Relaxed structures: CdSO4

Films of CdSO4 with (100) faces were cut to different thicknesses. Each has the bulk's composition, and bare surfaces. The in-plane lattice was held at the bulk's, and all atoms relaxed.

The (100) surface of CdSO4 (Pmn21), 13.1 Å film, relaxed in PBE:
24
Lattice="4.8702 0 0 0 4.8979 0 0 0 25.24" pbc="T T F"
O 0.792 2.102 6.518
O 2.989 1.634 7.537
O 1.319 4.797 7.519
S 1.517 1.38 7.595
Cd 4.305 3.476 7.778
O 0.951 1.92 8.91
O 3.934 4.408 9.785
Cd 0.638 1.109 10.97
O 3.453 2.283 10.963
S 3.271 3.757 10.983
O 1.818 4.058 10.997
O 3.963 4.383 12.171
O 0.908 1.934 13.069
O 3.052 1.609 14.243
S 1.6 1.308 14.257
Cd 4.233 3.558 14.27
O 1.417 4.732 14.277
O 0.937 1.959 15.455
O 3.919 4.369 16.33
Cd 0.565 1.028 17.462
S 3.354 3.829 17.645
O 3.551 2.348 17.721
O 1.881 4.083 17.703
O 4.078 4.55 18.722

The (100) surface of CdSO4 (Pmn21), 16.4 Å film, relaxed in PBE:
30
Lattice="4.8702 0 0 0 4.8979 0 0 0 28.5253" pbc="T T F"
O 0.809 2.106 6.518
O 3.006 1.639 7.536
O 1.336 4.802 7.519
S 1.534 1.385 7.594
Cd 4.322 3.481 7.779
O 0.968 1.925 8.91
O 3.951 4.413 9.786
Cd 0.658 1.113 10.97
O 3.473 2.289 10.966
S 3.289 3.763 10.984
O 1.836 4.062 10.997
O 3.98 4.391 12.171
O 0.921 1.93 13.07
S 1.611 1.307 14.263
O 3.058 1.631 14.263
Cd 4.28 3.558 14.263
O 1.456 4.726 14.263
O 0.921 1.93 15.455
O 3.98 4.391 16.354
S 3.289 3.763 17.541
O 1.836 4.062 17.528
Cd 0.658 1.113 17.555
O 3.473 2.289 17.559
O 3.951 4.413 18.74
O 0.968 1.925 19.615
Cd 4.322 3.481 20.746
S 1.534 1.385 20.931
O 3.006 1.639 20.989
O 1.336 4.802 21.007
O 0.809 2.106 22.008
